Relaxed structures: V3Al

In V3Al, one Al atom in 8 was replaced by Be, Nb or Re. All runs used one cell of 32 atoms, in which the atoms and the lattice relaxed.

V3Al (Pm-3n), relaxed in r2SCAN+D3(BJ)-ATM:
{"group": "Pm-3n", "cell": {"a": 4.765}, "sites": [["Al", "2a", 0, 0, 0], ["V", "6d", 0, 0.25, 0.5]]}

Be substituting for Al in V3Al (Pm-3n), 1 in 8, relaxed in r2SCAN:
{"group": "Im-3", "cell": {"a": 9.519}, "sites": [["Al", "6b", 0, 0, 0.5], ["Al", "8c", 0.25, 0.25, 0.25], ["Be", "2a", 0, 0, 0], ["V", "24g", 0, 0.1193, 0.2429], ["V", "24g", 0, 0.3724, 0.2512]]}

Be substituting for Al in V3Al (Pm-3n), 1 in 8, relaxed in PBEsol:
{"group": "Im-3", "cell": {"a": 9.458}, "sites": [["Al", "6b", 0, 0, 0.5], ["Al", "8c", 0.25, 0.25, 0.25], ["Be", "2a", 0, 0, 0], ["V", "24g", 0, 0.1193, 0.2419], ["V", "24g", 0, 0.3752, 0.2512]]}

Be substituting for Al in V3Al (Pm-3n), 1 in 8, relaxed in r2SCAN+D3(BJ)-ATM:
{"group": "Im-3", "cell": {"a": 9.483}, "sites": [["Al", "6b", 0, 0, 0.5], ["Al", "8c", 0.25, 0.25, 0.25], ["Be", "2a", 0, 0, 0], ["V", "24g", 0, 0.1191, 0.243], ["V", "24g", 0, 0.3726, 0.2512]]}

Nb substituting for Al in V3Al (Pm-3n), 1 in 8, relaxed in r2SCAN:
{"group": "Im-3", "cell": {"a": 9.587}, "sites": [["Al", "6b", 0, 0, 0.5], ["Al", "8c", 0.25, 0.25, 0.25], ["Nb", "2a", 0, 0, 0], ["V", "24g", 0, 0.126, 0.2539], ["V", "24g", 0, 0.3771, 0.249]]}

Nb substituting for Al in V3Al (Pm-3n), 1 in 8, relaxed in PBEsol:
{"group": "Im-3", "cell": {"a": 9.524}, "sites": [["Al", "6b", 0, 0, 0.5], ["Al", "8c", 0.25, 0.25, 0.25], ["Nb", "2a", 0, 0, 0], ["V", "24g", 0, 0.1259, 0.2532], ["V", "24g", 0, 0.3772, 0.2491]]}

Nb substituting for Al in V3Al (Pm-3n), 1 in 8, relaxed in r2SCAN+D3(BJ)-ATM:
{"group": "Im-3", "cell": {"a": 9.552}, "sites": [["Al", "6b", 0, 0, 0.5], ["Al", "8c", 0.25, 0.25, 0.25], ["Nb", "2a", 0, 0, 0], ["V", "24g", 0, 0.126, 0.254], ["V", "24g", 0, 0.3771, 0.249]]}

Re substituting for Al in V3Al (Pm-3n), 1 in 8, relaxed in r2SCAN:
{"group": "Im-3", "cell": {"a": 9.557}, "sites": [["Al", "6b", 0, 0, 0.5], ["Al", "8c", 0.25, 0.25, 0.25], ["Re", "2a", 0, 0, 0], ["V", "24g", 0, 0.1246, 0.2493], ["V", "24g", 0, 0.3764, 0.2485]]}

Re substituting for Al in V3Al (Pm-3n), 1 in 8, relaxed in PBEsol:
{"group": "Im-3", "cell": {"a": 9.499}, "sites": [["Al", "6b", 0, 0, 0.5], ["Al", "8c", 0.25, 0.25, 0.25], ["Re", "2a", 0, 0, 0], ["V", "24g", 0, 0.1247, 0.2489], ["V", "24g", 0, 0.3767, 0.2487]]}

Re substituting for Al in V3Al (Pm-3n), 1 in 8, relaxed in r2SCAN+D3(BJ)-ATM:
{"group": "Im-3", "cell": {"a": 9.523}, "sites": [["Al", "6b", 0, 0, 0.5], ["Al", "8c", 0.25, 0.25, 0.25], ["Re", "2a", 0, 0, 0], ["V", "24g", 0, 0.1247, 0.2495], ["V", "24g", 0, 0.3765, 0.2485]]}
